Crystal record: YPdAs (P-6m2)

The starting structure is a calculated one from the Alexandria database (agm002329731).

How was it computed?
We optimised the atoms and lattice with plane-wave r2SCAN in our DFT code, keeping the symmetry. For comparison we relaxed it with PBEsol (our DFT code).

Computing times, on virtual CPUs of a shared Intel Xeon server
Method | k-points | One run
r2SCAN (our DFT code) | 10×10×10 | 76 s on 1 CPU
PBEsol (our DFT code) | 10×10×10 | 79 s on 1 CPU
SCAN (GPAW) | 10×10×10 | not given
HSE06 (our DFT code) | 8×8×8 | 2.2 min on 2 CPUs
RPA@r2SCAN (VASP) | n/a | not given
One run is the wall time to compute the 3-atom cell from scratch, at fixed geometry with those k-points, plus any analysis of its bands, orbitals and charges, which differs between methods. The RPA's time for a cell covers about twenty starts of its program, on the primitive cell and several k-meshes, which count as one run.

The plasma energy is the unscreened one, from the bands' slopes on the Fermi surface, which was sampled on a fine grid of its own, and not on the k-mesh. It is not the plasmon's energy, which is shifted by transitions between bands. Among metals that have been measured, Drude fits to optical data mostly come within 10% of such values for simple and noble metals. They are up to about 40% lower for transition metals and their compounds, and lower still for strongly correlated ones. The mean over directions is a root mean square. The resistivity is only the part that phonons cause in a perfect, ordered crystal, by the Boltzmann equation with harmonic phonons and no thermal expansion. In tests, half of 74 compounds measured 1.1 to 2 times r2SCAN's value, or 1.2 to 2.1 times PBEsol's, in part from their defects. A quarter measured more, carbides often several times as much, and a few about a third less than was computed. The mean over directions is the inverse of the mean conductivity, and is near a polycrystal's value.

Where are the atoms?
The crystal is hexagonal (P-6m2). Its primitive cell in JSON:
{"lattice_angstrom": [[4.2582, 0.0, 0.0], [-2.1291, 3.6877, 0.0], [0.0, 0.0, 3.8598]], "species": ["As", "Y", "Pd"], "fractional": [[0.6667, 0.3333, 0.5], [0.0, 0.0, 0.0], [0.3333, 0.6667, 0.5]]}

What does the calculation predict?
Formation energy (eV/atom): r2SCAN gives −1.290, PBEsol gives −1.191
Volume per atom (Å³): r2SCAN gives 20.20, PBEsol gives 19.60
Resistivity from phonons at 300 K (mean over directions), in μΩ cm: r2SCAN gives 39.7, PBEsol gives 38.7
Drude plasma energy (mean over directions), in eV: r2SCAN gives 3.68, PBEsol gives 3.94

It has no band gap in r2SCAN. It has none in HSE06 either.

What is known of its stability?
At 0 K, r2SCAN finds no imaginary vibration in a supercell of 192 atoms, though local-orbital optB88-vdW in the program CP2K finds it unstable, with imaginary vibration at the zone centre (down to 35i cm⁻¹). The RPA's numerical error is about 5 meV per atom in a crystal with a clear gap and 15 in one without, or at times three times that, so it doesn't resolve smaller differences. In RPA@r2SCAN (VASP), at the r2SCAN geometry, this crystal's formation energy from the elements is −1.264 eV/atom.